Crystal record: Ge3Sb2Se3Te3 (Cm)

The starting structure is that of Ge3Sb2Te6 (C2/m), with 1/2 of the Te replaced by Se in one ordered arrangement.

The geometry is from r2SCAN (VASP, 500 eV cutoff) under symmetry constraints. Single-point runs followed with the hybrid HSE06 (VASP). Values from PBEsol (GPAW) and the machine-learned potential PET-MAD-S 1.6 follow a separate relaxation.

Computing times, on virtual CPUs of a shared Intel Xeon server
Method | k-points | One run
r2SCAN (VASP) | 5×5×3 | not given
r2SCAN (GPAW) | 5×5×3 | 9.4 min on 8 CPUs
PBEsol (GPAW) | 5×5×3 | 4.7 min on 2 CPUs
SCAN (VASP) | 5×5×3 | not given
HSE06 (VASP) | 3×3×2 | not given
PET-MAD-S 1.6 | n/a | under 1 s on 1 CPU
One run is the wall time to compute the 11-atom cell from scratch, at fixed geometry with those k-points, plus any analysis of its bands, orbitals and charges, which differs between methods.

Spin-orbit coupling is left out of the properties listed below, though the crystal holds Te.

The crystal is monoclinic (Cm). Its primitive cell in POSCAR format:
Ge3Sb2Se3Te3
1.0
6.5497 -2.97 -0.2718
6.5497 2.97 -0.2718
-2.8792 0 8.3592
Ge Se Sb Te
3 3 2 3
Direct
0.3235 0.3235 0.6611
0.999 0.999 0.482
0.657 0.657 0.3266
0.4953 0.4953 0.5063
0.5086 0.5086 0.0401
0.1793 0.1793 0.8257
0.6639 0.6639 0.7884
0.3433 0.3433 0.1244
0.8455 0.8455 0.6995
0.8234 0.8234 0.1883
0.1613 0.1613 0.3576

Band gap (eV): r2SCAN gives 0.52, HSE06 gives 0.65, PBEsol gives 0.07
Formation energy (eV/atom): r2SCAN gives −0.096, PBEsol gives −0.124, PET-MAD-S 1.6 gives −0.090
Volume per atom (Å³): r2SCAN gives 29.14, PBEsol gives 27.05, PET-MAD-S 1.6 gives 29.31
Harmonic-mean electron mass (m_e): r2SCAN gives 0.189
Harmonic-mean hole mass (m_e): r2SCAN gives 0.22

In r2SCAN the gap is indirect; the valence edge is mainly Te p, Se p and Ge s.

At 0 K, PET-MAD-S 1.6 finds it unstable, with imaginary vibration at the zone centre (down to 111i cm⁻¹).